Relaxed structures: Cu2InAlO4

In Cu2InAlO4, every In atom was replaced by Sc or Ga. Each began in the structure of Cu2InAlO4, and the atoms and the lattice relaxed within its symmetry.

Cu2GaAlO4 (P-3m1), held on the lattice of Cu2InAlO4, relaxed in PBE (Quantum ESPRESSO):
{"group": "P-3m1", "cell": {"a": 3.105, "c": 11.648}, "sites": [["Al", "1b", 0, 0, 0.5], ["Cu", "2d", "1/3", "2/3", 0.7467], ["Ga", "1a", 0, 0, 0], ["O", "2d", "1/3", "2/3", 0.5815], ["O", "2d", "1/3", "2/3", 0.9115]]}
